Crystal record: PbSi4C4Sn (R3m)

PbSi4C4Sn was derived from GeSi4C4Sn (R3m; itself made from SiC by substitution) by replacing Ge by Pb.

The geometry is from rev-vdW-DF2 (VASP, 520 eV cutoff) under symmetry constraints.

Computing times, on virtual CPUs of a shared server
Method | k-points | One run
rev-vdW-DF2 (VASP) | 11×11×11 | 2.5 min on 6 CPUs
LAK (VASP) | 11×11×11 | 8.5 min on 4 CPUs
One run is the wall time to compute the 10-atom cell from scratch, at fixed geometry with those k-points, plus any analysis of its bands, orbitals and charges, which differs between methods.

The density of states is a broadened average over interpolated bands, and can be 20% or more from the value at the Fermi level itself. The orbitals' densities at the program's own Fermi level add up to more than the rev-vdW-DF2 density of states. Two such values in three are over 10% too low, and some by half. The formation energy's elemental references include diamond-cubic C.

Method | Formation energy (eV/atom) | Volume per atom (Å³) | Density of states at E_F (states/eV per atom)
rev-vdW-DF2 | −0.068 | 14.19 | 0.15

It has no band gap in rev-vdW-DF2.

The crystal is trigonal (R3m). Its primitive cell in JSON:
{"lattice_angstrom": [[3.1278, 0.0, 0.0], [-1.5639, -2.7088, 0.0], [0.0, 1.8058, -16.7424]], "species": ["C", "C", "C", "C", "Si", "Si", "Si", "Si", "Pb", "Sn"], "fractional": [[0.8404, 0.6808, 0.5212], [0.4071, 0.8143, 0.2214], [0.1242, 0.2483, 0.3725], [0.0237, 0.0474, 0.071], [0.6781, 0.3563, 0.0344], [0.4452, 0.8903, 0.3355], [0.1622, 0.3244, 0.4865], [0.0616, 0.1232, 0.1849], [0.6222, 0.2445, 0.8667], [0.8853, 0.7706, 0.6558]]}